Crystal record: NbRuN2 (P-3m1)

This crystal was built from NbMoN2 (P-3m1; itself made from MoN by substitution) by replacing Mo by Ru.

How was it computed?
Our DFT code relaxed the cell in r2SCAN, with our DFT code's soft PAW datasets, plane waves to 500 eV, Gaussian smearing of 0.1 eV. That geometry also served for revPBE (our DFT code). A copy was also relaxed with PBE (VASP) and the machine-learned potential PET-OMat-S.

Computing times, on virtual CPUs of a shared Intel Xeon (Granite Rapids) server
Method | k-points | One run
r2SCAN (our DFT code) | 14×14×6 | 32 s on 1 CPU
r2SCAN (VASP) | 14×14×6 | not given
PBE (VASP) | 14×14×6 | not given
revPBE (our DFT code) | 14×14×6 | 49 s on 1 CPU
LAK (VASP) | 14×14×6 | not given
PET-OMat-S | n/a | under 1 s on 1 CPU
One run is the wall time to compute the 4-atom cell from scratch, at fixed geometry with those k-points, plus any analysis of its bands, orbitals and charges, which differs between methods.

A machine-learned potential finds that this structure, once disturbed, distorts and gains at least 34 meV per atom. The density of states is a broadened average over interpolated bands, and can be 20% or more from the value at the Fermi level itself. The Fermi velocity is from interpolated bands, which at times puts it 10 to 20% too low.

What does the calculation predict?
Property | Method and value
Formation energy (eV/atom) | r2SCAN gives −0.303, PBE gives −0.198, PET-OMat-S gives −0.200
Volume per atom (Å³) | r2SCAN gives 10.34, PBE gives 10.41, PET-OMat-S gives 10.47
Bulk modulus (GPa) | PET-OMat-S gives 281
Density of states at E_F (states/eV per atom) | r2SCAN gives 0.71, PBE gives 0.80, revPBE gives 0.79
Mean Fermi velocity (10⁵ m/s) | r2SCAN gives 3.2, PBE gives 3.0, revPBE gives 3.0

It has no band gap in r2SCAN, and the states at the Fermi level are mainly Ru d and Nb d. In VASP, r2SCAN gives a formation energy of −0.344 eV/atom.

What is known of its stability?
At 0 K, PET-OMat-S finds it unstable, with imaginary vibration at the zone centre (down to 293i cm⁻¹).

Where are the atoms?
Trigonal, P-3m1 (No. 164), with a = 2.960 Å, c = 5.450 Å
N 2d (2/3, 1/3, 0.245)
Nb 1b (0, 0, 1/2)
Ru 1a (0, 0, 0)